Hexagonal VCu2 from first principles

The starting structure is a calculated one from the Alexandria database (agm002384174).

How was it computed?
Structure relaxed by r2SCAN in our DFT code. Also run on that structure: the hybrid HSE06 (our DFT code). Relaxed separately: PBEsol (our DFT code) and the machine-learned potential MACE-MPA-0.

Computing times, on virtual CPUs of a shared AMD EPYC server
Method | k-points | One run
r2SCAN (our DFT code) | 10×10×14 | 17 s on 1 CPU
r2SCAN (VASP) | 10×10×14 | not given
PBEsol (our DFT code) | 10×10×14 | 15 s on 1 CPU
r2SCAN (VASP, second run) | 10×10×14 | not given
OFR2 (VASP) | 10×10×14 | not given
HSE06 (our DFT code) | 10×10×13 | 20 s on 4 CPUs
MACE-MPA-0 | n/a | under 1 s on 1 CPU
One run is the wall time to compute the 3-atom cell from scratch, at fixed geometry with those k-points, plus any analysis of its bands, orbitals and charges, which differs between methods.

The Fermi velocity is from interpolated bands, which at times puts it 10 to 20% too low. HSE06 tends to make a metal's bands too wide and its moments too large, so a GGA is often nearer to measurement. The density of states is a broadened average over interpolated bands, and can be 20% or more from the value at the Fermi level itself.

Where are the atoms?
The crystal is hexagonal (P6/mmm). Its primitive cell in JSON:
{"lattice_angstrom": [[4.1517, 0.0, 0.0], [-2.0759, 3.5955, 0.0], [0.0, 0.0, 2.4002]], "species": ["V", "Cu", "Cu"], "fractional": [[0.0, 0.0, 0.0], [0.3333, 0.6667, 0.5], [0.6667, 0.3333, 0.5]]}

What does the calculation predict?
Property | r2SCAN | HSE06 | PBEsol | MACE-MPA-0
Formation energy (eV/atom) | 0.072 | n/a | 0.059 | 0.115
Volume per atom (Å³) | 11.94 | n/a | 11.79 | 12.38
Bulk modulus (GPa) | n/a | n/a | 188 | 148
Density of states at E_F (states/eV per atom) | 0.36 | 0.22 | 0.40 | n/a
Shear modulus (GPa) | n/a | n/a | 90 | 72
Debye temperature from elasticity (K) | n/a | n/a | 479 | 432
Highest phonon at Γ (cm⁻¹) | n/a | n/a | 270 | 249
Mean Fermi velocity (10⁵ m/s) | 4.0 | 5.4 | 3.7 | n/a

It has no band gap in r2SCAN, and the states at the Fermi level are mainly V d. It has none in HSE06 either.

What is known of its stability?
At 0 K, PBEsol finds no imaginary vibration at the zone centre. In r2SCAN it is unstable against its elements.